Relaxed structures: NbTa3Si4

Hydrostatic pressure was applied to NbTa3Si4. The atoms and the lattice relaxed at each pressure.

NbTa3Si4 (Pmmm), at 5 GPa, relaxed in r2SCAN (our DFT code) (doubtful):
{"group": "Pmmm", "cell": {"a": 3.533, "b": 3.706, "c": 9.32}, "sites": [["Nb", "1a", 0, 0, 0], ["Si", "1f", 0.5, 0.5, 0], ["Si", "1h", 0.5, 0.5, 0.5], ["Si", "2r", 0, 0.5, 0.2269], ["Ta", "1c", 0, 0, 0.5], ["Ta", "2s", 0.5, 0, 0.2582]]}

NbTa3Si4 (Pmmm), at 5 GPa, relaxed in PBEsol (VASP):
{"group": "Pmmm", "cell": {"a": 3.52, "b": 3.71, "c": 9.218}, "sites": [["Nb", "1a", 0, 0, 0], ["Si", "1f", 0.5, 0.5, 0], ["Si", "1h", 0.5, 0.5, 0.5], ["Si", "2r", 0, 0.5, 0.232], ["Ta", "1c", 0, 0, 0.5], ["Ta", "2s", 0.5, 0, 0.257]]}

NbTa3Si4 (Pmmm), at 10 GPa, relaxed in r2SCAN (our DFT code):
{"group": "Pmmm", "cell": {"a": 3.513, "b": 3.687, "c": 9.192}, "sites": [["Nb", "1a", 0, 0, 0], ["Si", "1f", 0.5, 0.5, 0], ["Si", "1h", 0.5, 0.5, 0.5], ["Si", "2r", 0, 0.5, 0.23], ["Ta", "1c", 0, 0, 0.5], ["Ta", "2s", 0.5, 0, 0.2571]]}

NbTa3Si4 (Pmmm), at 10 GPa, relaxed in PBEsol (VASP):
{"group": "Pmmm", "cell": {"a": 3.498, "b": 3.692, "c": 9.104}, "sites": [["Nb", "1a", 0, 0, 0], ["Si", "1f", 0.5, 0.5, 0], ["Si", "1h", 0.5, 0.5, 0.5], ["Si", "2r", 0, 0.5, 0.2348], ["Ta", "1c", 0, 0, 0.5], ["Ta", "2s", 0.5, 0, 0.2559]]}

NbTa3Si4 (Pmmm), at 20 GPa, relaxed in r2SCAN (our DFT code):
{"group": "Pmmm", "cell": {"a": 3.474, "b": 3.654, "c": 8.982}, "sites": [["Nb", "1a", 0, 0, 0], ["Si", "1f", 0.5, 0.5, 0], ["Si", "1h", 0.5, 0.5, 0.5], ["Si", "2r", 0, 0.5, 0.2359], ["Ta", "1c", 0, 0, 0.5], ["Ta", "2s", 0.5, 0, 0.2551]]}

NbTa3Si4 (Pmmm), at 20 GPa, relaxed in PBEsol (VASP):
{"group": "Pmmm", "cell": {"a": 3.455, "b": 3.662, "c": 8.914}, "sites": [["Nb", "1a", 0, 0, 0], ["Si", "1f", 0.5, 0.5, 0], ["Si", "1h", 0.5, 0.5, 0.5], ["Si", "2r", 0, 0.5, 0.2396], ["Ta", "1c", 0, 0, 0.5], ["Ta", "2s", 0.5, 0, 0.2539]]}
